Relaxed structures: MgFeRhPt

In MgFeRhPt, one Rh atom in 8 was replaced by Ni, Zn or Ag. All runs used one cell of 32 atoms, in which the atoms and the lattice relaxed.

Ni substituting for Rh in MgFeRhPt (F-43m), 1 in 8, spin-polarized, relaxed in r2SCAN:
{"group": "F-43m", "cell": {"a": 12.206}, "sites": [["Fe", "16e", 0.1251, 0.1251, 0.3749], ["Fe", "16e", 0.1267, 0.1267, 0.8733], ["Mg", "16e", 0.1247, 0.1247, 0.1247], ["Mg", "16e", 0.1264, 0.1264, 0.6264], ["Ni", "4d", 0.25, 0.25, 0.75], ["Pt", "4a", 0, 0, 0], ["Pt", "4b", 0, 0, 0.5], ["Pt", "24g", 0, 0.25, 0.75], ["Rh", "4c", 0.25, 0.25, 0.25], ["Rh", "24f", 0, 0, 0.2502]]}

Ni substituting for Rh in MgFeRhPt (F-43m), 1 in 8, spin-polarized, relaxed in PBEsol:
{"group": "F-43m", "cell": {"a": 12.123}, "sites": [["Fe", "16e", 0.1251, 0.1251, 0.3749], ["Fe", "16e", 0.1267, 0.1267, 0.8733], ["Mg", "16e", 0.1247, 0.1247, 0.1247], ["Mg", "16e", 0.1263, 0.1263, 0.6263], ["Ni", "4d", 0.25, 0.25, 0.75], ["Pt", "4a", 0, 0, 0], ["Pt", "4b", 0, 0, 0.5], ["Pt", "24g", 0.0001, 0.25, 0.75], ["Rh", "4c", 0.25, 0.25, 0.25], ["Rh", "24f", 0, 0, 0.2502]]}

Zn substituting for Rh in MgFeRhPt (F-43m), 1 in 8, spin-polarized, relaxed in r2SCAN:
{"group": "F-43m", "cell": {"a": 12.245}, "sites": [["Fe", "16e", 0.1241, 0.1241, 0.8759], ["Fe", "16e", 0.1256, 0.1256, 0.3744], ["Mg", "16e", 0.124, 0.124, 0.624], ["Mg", "16e", 0.125, 0.125, 0.125], ["Pt", "4a", 0, 0, 0], ["Pt", "4b", 0, 0, 0.5], ["Pt", "24g", 0.0011, 0.25, 0.75], ["Rh", "4c", 0.25, 0.25, 0.25], ["Rh", "24f", 0, 0, 0.2505], ["Zn", "4d", 0.25, 0.25, 0.75]]}

Zn substituting for Rh in MgFeRhPt (F-43m), 1 in 8, spin-polarized, relaxed in PBEsol:
{"group": "F-43m", "cell": {"a": 12.154}, "sites": [["Fe", "16e", 0.1241, 0.1241, 0.8759], ["Fe", "16e", 0.1255, 0.1255, 0.3745], ["Mg", "16e", 0.1239, 0.1239, 0.6239], ["Mg", "16e", 0.1251, 0.1251, 0.1251], ["Pt", "4a", 0, 0, 0], ["Pt", "4b", 0, 0, 0.5], ["Pt", "24g", 0.0015, 0.25, 0.75], ["Rh", "4c", 0.25, 0.25, 0.25], ["Rh", "24f", 0, 0, 0.2501], ["Zn", "4d", 0.25, 0.25, 0.75]]}

Ag substituting for Rh in MgFeRhPt (F-43m), 1 in 8, spin-polarized, relaxed in r2SCAN:
{"group": "F-43m", "cell": {"a": 12.269}, "sites": [["Ag", "4d", 0.25, 0.25, 0.75], ["Fe", "16e", 0.1226, 0.1226, 0.8774], ["Fe", "16e", 0.1253, 0.1253, 0.3747], ["Mg", "16e", 0.1238, 0.1238, 0.6238], ["Mg", "16e", 0.1253, 0.1253, 0.1253], ["Pt", "4a", 0, 0, 0], ["Pt", "4b", 0, 0, 0.5], ["Pt", "24g", 0.0003, 0.25, 0.25], ["Rh", "4c", 0.25, 0.25, 0.25], ["Rh", "24f", 0, 0, 0.25]]}

Ag substituting for Rh in MgFeRhPt (F-43m), 1 in 8, spin-polarized, relaxed in PBEsol:
{"group": "F-43m", "cell": {"a": 12.179}, "sites": [["Ag", "4d", 0.25, 0.25, 0.75], ["Fe", "16e", 0.1221, 0.1221, 0.8779], ["Fe", "16e", 0.1252, 0.1252, 0.3748], ["Mg", "16e", 0.124, 0.124, 0.624], ["Mg", "16e", 0.1253, 0.1253, 0.1253], ["Pt", "4a", 0, 0, 0], ["Pt", "4b", 0, 0, 0.5], ["Pt", "24g", 0.0003, 0.25, 0.25], ["Rh", "4c", 0.25, 0.25, 0.25], ["Rh", "24f", 0, 0, 0.2502]]}
